Relaxed structures: Ta3N5

Biaxial strain was applied to Ta3N5 in the (001) plane. Positive strain is tensile. The atoms and the rest of the lattice relaxed, so that the only stress is the imposed one.

Ta3N5 (Cmcm), -1.6% biaxial strain in the (001) plane, relaxed in PBE (VASP):
{"group": "Cmcm", "cell": {"a": 3.844, "b": 10.147, "c": 10.479}, "sites": [["N", "4c", 0, 0.2337, 0.25], ["N", "8f", 0, 0.0472, 0.6193], ["N", "8f", 0, 0.3079, 0.5746], ["Ta", "4c", 0, 0.1969, 0.75], ["Ta", "8f", 0, 0.134, 0.0588]]}

Ta3N5 (Cmcm), -0.8% biaxial strain in the (001) plane, relaxed in PBE (VASP):
{"group": "Cmcm", "cell": {"a": 3.875, "b": 10.23, "c": 10.41}, "sites": [["N", "4c", 0, 0.2353, 0.25], ["N", "8f", 0, 0.0471, 0.6193], ["N", "8f", 0, 0.3084, 0.5742], ["Ta", "4c", 0, 0.1974, 0.75], ["Ta", "8f", 0, 0.1337, 0.0591]]}

Ta3N5 (Cmcm), +0.8% biaxial strain in the (001) plane, relaxed in PBE (VASP):
{"group": "Cmcm", "cell": {"a": 3.937, "b": 10.395, "c": 10.284}, "sites": [["N", "4c", 0, 0.2379, 0.75], ["N", "8f", 0, 0.0469, 0.1194], ["N", "8f", 0, 0.309, 0.0736], ["Ta", "4c", 0, 0.1984, 0.25], ["Ta", "8f", 0, 0.1331, 0.5598]]}

Ta3N5 (Cmcm), +1.6% biaxial strain in the (001) plane, relaxed in PBE (VASP):
{"group": "Cmcm", "cell": {"a": 3.969, "b": 10.477, "c": 10.227}, "sites": [["N", "4c", 0, 0.2389, 0.75], ["N", "8f", 0, 0.0469, 0.1194], ["N", "8f", 0, 0.3092, 0.0734], ["Ta", "4c", 0, 0.199, 0.25], ["Ta", "8f", 0, 0.1327, 0.5602]]}

Ta3N5 (Cmcm), +1.6% biaxial strain in the (001) plane, other dimensions held, relaxed in PBE (VASP):
{"group": "Cmcm", "cell": {"a": 3.969, "b": 10.477, "c": 10.345}, "sites": [["N", "4c", 0, 0.2385, 0.75], ["N", "8f", 0, 0.047, 0.1187], ["N", "8f", 0, 0.3086, 0.0741], ["Ta", "4c", 0, 0.1987, 0.25], ["Ta", "8f", 0, 0.1328, 0.5597]]}
